Relaxed structures: CoFe2

Films of CoFe2 with (010) faces were cut to different thicknesses. Each has the bulk's composition, and bare surfaces. Indices refer to the conventional cell of the ordered crystal (Cmmm). On the cubic axes of the simpler crystal in which Fe and Co aren't told apart, (010) is of the type {110}. The in-plane lattice was held at the bulk's, and all atoms relaxed.

The (010) surface of CoFe2 (Cmmm), 5.9 Å film, spin-polarized, relaxed in LDA (Quantum ESPRESSO):
6
Lattice="2.7658 0 0 0 3.9136 0 0 0 16.9359" pbc="T T F"
Fe 1.383 0 6.51
Co 0 1.957 6.581
Fe 0 0 8.468
Fe 1.383 1.957 8.468
Fe 1.383 0 10.426
Co 0 1.957 10.355

The (010) surface of CoFe2 (Cmmm), 11.8 Å film, spin-polarized, relaxed in LDA (Quantum ESPRESSO):
12
Lattice="2.7658 0 0 0 3.9136 0 0 0 22.8189" pbc="T T F"
Fe 1.383 0 6.509
Co 0 1.957 6.594
Fe 0 0 8.466
Fe 1.383 1.957 8.465
Fe 1.383 0 10.426
Co 0 1.957 10.438
Co 0 0 12.381
Fe 1.383 1.957 12.393
Fe 1.383 0 14.354
Fe 0 1.957 14.353
Co 0 0 16.225
Fe 1.383 1.957 16.31

The (010) surface of CoFe2 (Cmmm), 17.6 Å film, spin-polarized, relaxed in LDA (Quantum ESPRESSO):
18
Lattice="2.7658 0 0 0 3.9136 0 0 0 28.7019" pbc="T T F"
Fe 1.383 0 6.509
Co 0 1.957 6.599
Fe 0 0 8.471
Fe 1.383 1.957 8.467
Fe 1.383 0 10.429
Co 0 1.957 10.441
Co 0 0 12.387
Fe 1.383 1.957 12.395
Fe 1.383 0 14.351
Fe 0 1.957 14.351
Co 0 0 16.314
Fe 1.383 1.957 16.307
Fe 1.383 0 18.273
Co 0 1.957 18.26
Fe 0 0 20.231
Fe 1.383 1.957 20.235
Co 0 1.957 22.103
Fe 1.383 0 22.193
